Crystal record: Sr4Pd3Sn (Pmm2)

Sr4Pd3Sn was derived from Sr4Ag3Sn (Pmm2) by replacing Ag by Pd.

Structure relaxed by PBEsol in the program VASP. Relaxed separately: the machine-learned potential PET-OMat-S and r2SCAN (VASP).

Computing times, on virtual CPUs of a shared AMD EPYC server
Method | k-points | One run
PBEsol (VASP) | 8×8×3 | 3.7 min on 2 CPUs
r2SCAN (VASP) | 8×8×3 | 2.6 min on 8 CPUs
HLE17 (VASP) | 8×8×3 | 13 min on 4 CPUs
PET-OMat-S | n/a | under 1 s on 1 CPU
One run is the wall time to compute the 8-atom cell from scratch, at fixed geometry with those k-points, plus any analysis of its bands, orbitals and charges, which differs between methods.

The density of states is a broadened average over interpolated bands, and can be 20% or more from the value at the Fermi level itself.

The crystal is orthorhombic (Pmm2). Its primitive cell in JSON:
{"lattice_angstrom": [[-4.3412, 0.0, 0.0], [0.0, -4.6576, 0.0], [0.0, 0.0, 11.3016]], "species": ["Sr", "Sr", "Sr", "Sr", "Pd", "Pd", "Pd", "Sn"], "fractional": [[0.0, 0.0, 0.9906], [0.0, 0.5, 0.2974], [0.5, 0.0, 0.5061], [0.5, 0.5, 0.7686], [0.0, 0.0, 0.7044], [0.0, 0.5, 0.572], [0.5, 0.0, 0.199], [0.5, 0.5, 0.0822]]}

Property | PBEsol | PET-OMat-S | r2SCAN
Formation energy (eV/atom) | −0.554 | −0.594 | −0.619
Volume per atom (Å³) | 28.56 | 30.15 | 29.81
Bulk modulus (GPa) | n/a | 32 | n/a
Density of states at E_F (states/eV per atom) | 0.58 | n/a | 0.52

It has no band gap in PBEsol.

At 0 K, PET-OMat-S finds no imaginary vibration in a supercell of 64 atoms.